Relaxed structures: TaNbIn

Films of TaNbIn with (100) faces were cut to different thicknesses. Each has the bulk's composition, and bare surfaces. The in-plane lattice was held at the bulk's, and all atoms relaxed.

TaNbIn (I4mm), relaxed in PBEsol:
{"group": "I4mm", "cell": {"a": 3.472, "c": 9.354}, "sites": [["In", "2a", 0, 0, 0.3191], ["Nb", "2a", 0, 0, 0.64], ["Ta", "2a", 0, 0, 0.9989]]}

The (100) surface of TaNbIn (I4mm), 3.5 Å film, relaxed in r2SCAN:
6
Lattice="3.4949 0 0 0 9.4503 0 0 0 14.7361" pbc="T T F"
Nb 1.747 8.253 6.542
In 1.747 1.721 6.597
Ta 1.747 4.599 6.632
In 0 6.446 8.139
Ta 0 9.324 8.104
Nb 0 3.528 8.195

The (100) surface of TaNbIn (I4mm), 3.5 Å film, relaxed in PBEsol:
6
Lattice="3.4723 0 0 0 9.3536 0 0 0 14.7361" pbc="T T F"
In 1.736 1.697 6.482
Ta 1.736 4.616 6.649
Nb 1.736 8.111 6.619
Nb 0 3.434 8.117
Ta 0 9.293 8.087
In 0 6.374 8.254

The (100) surface of TaNbIn (I4mm), 5.2 Å film, relaxed in r2SCAN:
9
Lattice="3.4949 0 0 0 9.4503 0 0 0 16.4723" pbc="T T F"
In 1.747 1.706 6.27
Nb 1.747 8.257 6.639
Ta 1.747 4.664 6.903
Nb 0 3.19 8.236
In 0 6.56 8.236
Ta 0 9.438 8.236
Ta 1.747 4.664 9.569
Nb 1.747 8.257 9.833
In 1.747 1.706 10.202

The (100) surface of TaNbIn (I4mm), 5.2 Å film, relaxed in PBEsol:
9
Lattice="3.4723 0 0 0 9.3536 0 0 0 16.4723" pbc="T T F"
In 1.736 1.691 6.261
Nb 1.736 8.161 6.659
Ta 1.736 4.62 6.899
Nb 0 3.163 8.236
In 0 6.488 8.236
Ta 0 9.352 8.236
Ta 1.736 4.62 9.573
Nb 1.736 8.161 9.813
In 1.736 1.691 10.211

The (100) surface of TaNbIn (I4mm), 6.9 Å film, relaxed in r2SCAN:
12
Lattice="3.4949 0 0 0 9.4503 0 0 0 18.2084" pbc="T T F"
In 1.747 1.695 6.483
Ta 1.747 5.023 6.75
Nb 1.747 7.845 6.706
Nb 0 3.507 8.063
Ta 0 9.352 8.085
In 0 6.448 8.565
In 1.747 1.723 9.643
Ta 1.747 4.627 10.123
Nb 1.747 8.232 10.146
Ta 0 0.297 11.459
Nb 0 3.12 11.502
In 0 6.42 11.726

The (100) surface of TaNbIn (I4mm), 6.9 Å film, relaxed in PBEsol:
12
Lattice="3.4723 0 0 0 9.3536 0 0 0 18.2084" pbc="T T F"
In 1.736 1.676 6.481
Nb 1.736 7.757 6.727
Ta 1.736 4.979 6.76
Nb 0 3.467 8.072
Ta 0 9.261 8.099
In 0 6.383 8.573
In 1.736 1.706 9.635
Ta 1.736 4.585 10.109
Nb 1.736 8.144 10.137
Ta 0 0.302 11.449
Nb 0 3.08 11.481
In 0 6.352 11.727

The (100) surface of TaNbIn (I4mm), 8.7 Å film, relaxed in r2SCAN:
15
Lattice="3.4949 0 0 0 9.4503 0 0 0 19.9446" pbc="T T F"
In 1.747 1.71 6.419
Nb 1.747 8.189 6.582
Ta 1.747 4.679 6.659
Nb 0 3.46 8.231
In 0 6.444 8.18
Ta 0 9.391 8.21
In 1.747 1.696 9.972
Ta 1.747 4.802 9.972
Nb 1.747 8.066 9.972
Nb 0 3.46 11.714
Ta 0 9.391 11.735
In 0 6.444 11.765
Ta 1.747 4.679 13.285
Nb 1.747 8.189 13.363
In 1.747 1.71 13.525

The (100) surface of TaNbIn (I4mm), 8.7 Å film, relaxed in PBEsol:
15
Lattice="3.4723 0 0 0 9.3536 0 0 0 19.9446" pbc="T T F"
In 1.736 1.69 6.427
Nb 1.736 8.077 6.614
Ta 1.736 4.654 6.673
Nb 0 3.423 8.228
In 0 6.378 8.216
Ta 0 9.299 8.213
In 1.736 1.686 9.972
Ta 1.736 4.737 9.972
Nb 1.736 8.003 9.972
Nb 0 3.423 11.717
In 0 6.378 11.729
Ta 0 9.299 11.731
Ta 1.736 4.654 13.271
Nb 1.736 8.077 13.331
In 1.736 1.69 13.517
